Tetragonal MgLa2Li3Al4 from first principles

This crystal was built from MgLa2Zn3Al4 (P-4m2) by replacing Zn by Li.

Method
r2SCAN: meta-GGA DFT (our DFT code), gave the structure
HSE06: hybrid DFT (our DFT code), relaxed for itself
PBEsol: plane-wave DFT (our DFT code), relaxed for itself

Computing times, on virtual CPUs of a shared AMD EPYC server
Method | k-points | One run
r2SCAN (our DFT code) | 8×8×3 | 53 s on 1 CPU
r2SCAN (VASP) | 8×8×3 | not given
PBEsol (our DFT code) | 8×8×3 | 22 s on 1 CPU
r2SCAN+SOC (our DFT code) | 8×8×3 | 2.7 min on 6 CPUs
HSE06 (our DFT code) | 8×8×3 | 2.3 min on 4 CPUs
One run is the wall time to compute the 10-atom cell from scratch, at fixed geometry with those k-points, plus any analysis of its bands, orbitals and charges, which differs between methods.

A machine-learned potential finds that this structure, once disturbed, distorts and gains at least 15 meV per atom. r2SCAN: This metal's shear constants change too much with the k-mesh or smearing to give. HSE06 tends to make a metal's bands too wide and its moments too large, so a GGA is often nearer to measurement. The density of states is a broadened average over interpolated bands, and can be 20% or more from the value at the Fermi level itself.

Structure
Tetragonal, P-4m2 (No. 115), with a = 4.339 Å, c = 11.951 Å
Mg 1a (0, 0, 0)
Al 1c (1/2, 1/2, 1/2), 1d (0, 0, 1/2), 2g (1/2, 0, 0.1543)
Li 1b (1/2, 1/2, 0), 2g (1/2, 0, 0.3759)
La 2g (0, 1/2, 0.2663)

Properties
Property | Method and value
Formation energy (eV/atom) | r2SCAN gives −0.175, HSE06 gives −0.207, PBEsol gives −0.142
Volume per atom (Å³) | r2SCAN gives 22.50, HSE06 gives 22.33, PBEsol gives 21.73
Bulk modulus (GPa) | r2SCAN gives 37, HSE06 gives 43, PBEsol gives 46
Density of states at E_F (states/eV per atom) | r2SCAN gives 0.72, HSE06 gives 0.59, PBEsol gives 0.82
Highest phonon at Γ (cm⁻¹) | HSE06 gives 432, PBEsol gives 441

It has no band gap in r2SCAN, and the states at the Fermi level are mainly Al p and La d. It has none in HSE06 either.

Stability
At 0 K, the machine-learned potential PET-OMAD-S finds almost no stiffness against one strain.